Relaxed structures: ZrTi3V8

In ZrTi3V8, one Ti atom in 9 (next to 1 Ti, 12 V and 3 Zr) was replaced by Mg, Hf or Ta. All runs used one cell of 36 atoms, in which the atoms and the lattice relaxed.

ZrTi3V8 (P3m1), relaxed in r2SCAN:
{"group": "P3m1", "cell": {"a": 5.105, "c": 8.047}, "sites": [["Ti", "1a", 0, 0, 0.3784], ["Ti", "1c", "2/3", "1/3", 0.4996], ["Ti", "1c", "2/3", "1/3", 0.8681], ["V", "1b", "1/3", "2/3", 0.4383], ["V", "1b", "1/3", "2/3", 0.9343], ["V", "3d", 0.1623, 0.3246, 0.6792], ["V", "3d", 0.505, 0.01, 0.1906], ["Zr", "1a", 0, 0, 0.9997]]}

ZrTi3V8 (P3m1), relaxed in PBEsol:
{"group": "P3m1", "cell": {"a": 5.033, "c": 8.048}, "sites": [["Ti", "1a", 0, 0, 0.6226], ["Ti", "1b", "1/3", "2/3", 0.1322], ["Ti", "1b", "1/3", "2/3", 0.5007], ["V", "1c", "2/3", "1/3", 0.066], ["V", "1c", "2/3", "1/3", 0.5623], ["V", "3d", 0.0101, 0.505, 0.809], ["V", "3d", 0.3243, 0.1621, 0.3204], ["Zr", "1a", 0, 0, 0]]}

ZrTi3V8 (P3m1), relaxed in HSE06 (doubtful: it relaxed to a cell whose proportions differ from the given one's by over 8%):
{"group": "P3m1", "cell": {"a": 5.265, "c": 7.5}, "sites": [["Ti", "1a", 0, 0, 0.3734], ["Ti", "1b", "1/3", "2/3", 0.5052], ["Ti", "1b", "1/3", "2/3", 0.8706], ["V", "1c", "2/3", "1/3", 0.44], ["V", "1c", "2/3", "1/3", 0.9363], ["V", "3d", 0.0181, 0.509, 0.1884], ["V", "3d", 0.3232, 0.1616, 0.679], ["Zr", "1a", 0, 0, 0]]}

Mg substituting for Ti (next to 1 Ti, 12 V and 3 Zr) in ZrTi3V8 (P3m1), 1 in 9, relaxed in r2SCAN:
{"group": "P31m", "cell": {"a": 8.851, "c": 8.16}, "sites": [["Mg", "1a", 0, 0, 0.1358], ["Ti", "1a", 0, 0, 0.5093], ["Ti", "2b", "1/3", "2/3", 0.1292], ["Ti", "2b", "1/3", "2/3", 0.5034], ["Ti", "3c", 0, 0.6696, 0.6207], ["V", "3c", 0, 0.165, 0.7986], ["V", "3c", 0, 0.3286, 0.5611], ["V", "3c", 0, 0.3469, 0.0618], ["V", "3c", 0, 0.5122, 0.3126], ["V", "6d", 0.1722, 0.4999, 0.8126], ["V", "6d", 0.1743, 0.351, 0.3273], ["Zr", "3c", 0, 0.6654, 0.0007]]}

Mg substituting for Ti (next to 1 Ti, 12 V and 3 Zr) in ZrTi3V8 (P3m1), 1 in 9, relaxed in PBEsol:
{"group": "P31m", "cell": {"a": 8.748, "c": 8.096}, "sites": [["Mg", "1a", 0, 0, 0.1335], ["Ti", "1a", 0, 0, 0.5085], ["Ti", "2b", "1/3", "2/3", 0.1305], ["Ti", "2b", "1/3", "2/3", 0.5034], ["Ti", "3c", 0, 0.6688, 0.622], ["V", "3c", 0, 0.1629, 0.801], ["V", "3c", 0, 0.3342, 0.5614], ["V", "3c", 0, 0.3438, 0.0629], ["V", "3c", 0, 0.5159, 0.3165], ["V", "6d", 0.1715, 0.5011, 0.8113], ["V", "6d", 0.1717, 0.3475, 0.3246], ["Zr", "3c", 0, 0.6654, 0.0001]]}

Mg substituting for Ti (next to 1 Ti, 12 V and 3 Zr) in ZrTi3V8 (P3m1), 1 in 9, relaxed in HSE06:
{"group": "P31m", "cell": {"a": 8.904, "c": 8.001}, "sites": [["Mg", "1a", 0, 0, 0.1361], ["Ti", "1a", 0, 0, 0.5061], ["Ti", "2b", "1/3", "2/3", 0.1268], ["Ti", "2b", "1/3", "2/3", 0.5057], ["Ti", "3c", 0, 0.6725, 0.6209], ["V", "3c", 0, 0.1685, 0.7927], ["V", "3c", 0, 0.3172, 0.5607], ["V", "3c", 0, 0.3507, 0.0592], ["V", "3c", 0, 0.5047, 0.3089], ["V", "6d", 0.1748, 0.5009, 0.8169], ["V", "6d", 0.1763, 0.8214, 0.3291], ["Zr", "3c", 0, 0.6661, 0.002]]}

Hf substituting for Ti (next to 1 Ti, 12 V and 3 Zr) in ZrTi3V8 (P3m1), 1 in 9, relaxed in r2SCAN:
{"group": "P31m", "cell": {"a": 8.787, "c": 8.217}, "sites": [["Hf", "1a", 0, 0, 0.8606], ["Ti", "1a", 0, 0, 0.4939], ["Ti", "2b", "1/3", "2/3", 0.4968], ["Ti", "2b", "1/3", "2/3", 0.8709], ["Ti", "3c", 0, 0.333, 0.3773], ["V", "3c", 0, 0.4813, 0.6825], ["V", "3c", 0, 0.6604, 0.9351], ["V", "3c", 0, 0.6652, 0.4373], ["V", "3c", 0, 0.839, 0.1904], ["V", "6d", 0.1704, 0.6686, 0.1941], ["V", "6d", 0.1715, 0.8226, 0.6762], ["Zr", "3c", 0, 0.3352, 0.0013]]}

Hf substituting for Ti (next to 1 Ti, 12 V and 3 Zr) in ZrTi3V8 (P3m1), 1 in 9, relaxed in PBEsol:
{"group": "P31m", "cell": {"a": 8.715, "c": 8.115}, "sites": [["Hf", "1a", 0, 0, 0.137], ["Ti", "1a", 0, 0, 0.5038], ["Ti", "2b", "1/3", "2/3", 0.1307], ["Ti", "2b", "1/3", "2/3", 0.5026], ["Ti", "3c", 0, 0.6671, 0.6231], ["V", "3c", 0, 0.1612, 0.8077], ["V", "3c", 0, 0.3348, 0.5629], ["V", "3c", 0, 0.3385, 0.0653], ["V", "3c", 0, 0.515, 0.3192], ["V", "6d", 0.171, 0.5036, 0.8074], ["V", "6d", 0.1714, 0.3443, 0.3224], ["Zr", "3c", 0, 0.665, 0.9987]]}

Hf substituting for Ti (next to 1 Ti, 12 V and 3 Zr) in ZrTi3V8 (P3m1), 1 in 9, relaxed in HSE06:
{"group": "P31m", "cell": {"a": 8.771, "c": 8.16}, "sites": [["Hf", "1a", 0, 0, 0.1378], ["Ti", "1a", 0, 0, 0.5083], ["Ti", "2b", "1/3", "2/3", 0.1279], ["Ti", "2b", "1/3", "2/3", 0.5092], ["Ti", "3c", 0, 0.6627, 0.6209], ["V", "3c", 0, 0.1578, 0.8081], ["V", "3c", 0, 0.33, 0.068], ["V", "3c", 0, 0.3302, 0.5595], ["V", "3c", 0, 0.5197, 0.3228], ["V", "6d", 0.1696, 0.4943, 0.8062], ["V", "6d", 0.177, 0.3624, 0.3203], ["Zr", "3c", 0, 0.6582, 0.9998]]}

Ta substituting for Ti (next to 1 Ti, 12 V and 3 Zr) in ZrTi3V8 (P3m1), 1 in 9, relaxed in r2SCAN:
{"group": "P31m", "cell": {"a": 8.774, "c": 8.187}, "sites": [["Ta", "1a", 0, 0, 0.1266], ["Ti", "1a", 0, 0, 0.5067], ["Ti", "2b", "1/3", "2/3", 0.1345], ["Ti", "2b", "1/3", "2/3", 0.4997], ["Ti", "3c", 0, 0.6623, 0.6235], ["V", "3c", 0, 0.1659, 0.8091], ["V", "3c", 0, 0.3271, 0.065], ["V", "3c", 0, 0.3294, 0.5631], ["V", "3c", 0, 0.4809, 0.3221], ["V", "6d", 0.1457, 0.8227, 0.3202], ["V", "6d", 0.173, 0.5054, 0.8077], ["Zr", "3c", 0, 0.6612, 0.9997]]}

Ta substituting for Ti (next to 1 Ti, 12 V and 3 Zr) in ZrTi3V8 (P3m1), 1 in 9, relaxed in PBEsol:
{"group": "P31m", "cell": {"a": 8.717, "c": 8.062}, "sites": [["Ta", "1a", 0, 0, 0.1329], ["Ti", "1a", 0, 0, 0.5033], ["Ti", "2b", "1/3", "2/3", 0.1326], ["Ti", "2b", "1/3", "2/3", 0.4996], ["Ti", "3c", 0, 0.6663, 0.6225], ["V", "3c", 0, 0.1623, 0.8112], ["V", "3c", 0, 0.3318, 0.0659], ["V", "3c", 0, 0.3318, 0.5626], ["V", "3c", 0, 0.5002, 0.3195], ["V", "6d", 0.1596, 0.8279, 0.3207], ["V", "6d", 0.1725, 0.5047, 0.8079], ["Zr", "3c", 0, 0.6646, 0.9999]]}

Ta substituting for Ti (next to 1 Ti, 12 V and 3 Zr) in ZrTi3V8 (P3m1), 1 in 9, relaxed in HSE06:
{"group": "P31m", "cell": {"a": 8.745, "c": 8.148}, "sites": [["Ta", "1a", 0, 0, 0.1191], ["Ti", "1a", 0, 0, 0.5094], ["Ti", "2b", "1/3", "2/3", 0.1345], ["Ti", "2b", "1/3", "2/3", 0.5034], ["Ti", "3c", 0, 0.6581, 0.6257], ["V", "3c", 0, 0.1735, 0.8046], ["V", "3c", 0, 0.3269, 0.0622], ["V", "3c", 0, 0.3273, 0.5639], ["V", "3c", 0, 0.4637, 0.3253], ["V", "6d", 0.1336, 0.8162, 0.3198], ["V", "6d", 0.1747, 0.5104, 0.8092], ["Zr", "3c", 0, 0.6604, 0.9978]]}
